Computed properties of Mo5Cr3 (Cmmm)

The starting structure is a calculated one from the Alexandria database (agm003261458).

VASP relaxed the cell in PBEsol, with PBE PAW potentials (Cr_pv, Mo_sv), a 500 eV cutoff, Gaussian smearing of 0.1 eV. That geometry also served for r2SCAN (GPAW) and TASK (VASP). A copy was also relaxed with the machine-learned potential MACE-MPA-0.

Computing times, on virtual CPUs of a shared Intel Xeon server
Method | k-points | One run
PBEsol (VASP) | 7×7×9 | not given
r2SCAN (GPAW) | 7×7×9 | 4.5 min on 8 CPUs
TASK (VASP) | 7×7×9 | not given
MACE-MPA-0 | n/a | under 1 s on 1 CPU
One run is the wall time to compute the 8-atom cell from scratch, at fixed geometry with those k-points, plus any analysis of its bands, orbitals and charges, which differs between methods.

The properties listed below are for a state with no moment on Cr. TASK is a meta-GGA for band gaps, whose exchange depends strongly on the kinetic energy density, with LDA correlation. The density of states is a broadened average over interpolated bands, and can be 20% or more from the value at the Fermi level itself.

The crystal is orthorhombic (Cmmm). Its primitive cell in JSON:
{"lattice_angstrom": [[3.0292, -4.2843, 0.0], [3.0292, 4.2843, 0.0], [0.0, 0.0, 4.2706]], "species": ["Cr", "Cr", "Cr", "Mo", "Mo", "Mo", "Mo", "Mo"], "fractional": [[0.5, 0.5, 0.0], [0.7476, 0.2524, 0.5], [0.2524, 0.7476, 0.5], [0.0, 0.0, 0.0], [0.0, 0.5, 0.0], [0.5, 0.0, 0.0], [0.2557, 0.2557, 0.5], [0.7443, 0.7443, 0.5]]}

Property | Method and value
Formation energy (eV/atom) | PBEsol gives 0.073, MACE-MPA-0 gives 0.076
Volume per atom (Å³) | PBEsol gives 13.86, MACE-MPA-0 gives 14.24
Bulk modulus (GPa) | MACE-MPA-0 gives 320
Density of states at E_F (states/eV per atom) | PBEsol gives 0.70, r2SCAN gives 0.58, TASK gives 0.56

It has no band gap in PBEsol, and the states at the Fermi level are mainly Cr d and Mo d.

At 0 K, MACE-MPA-0 finds no imaginary vibration in a supercell of 64 atoms. In PBEsol it is unstable against its elements.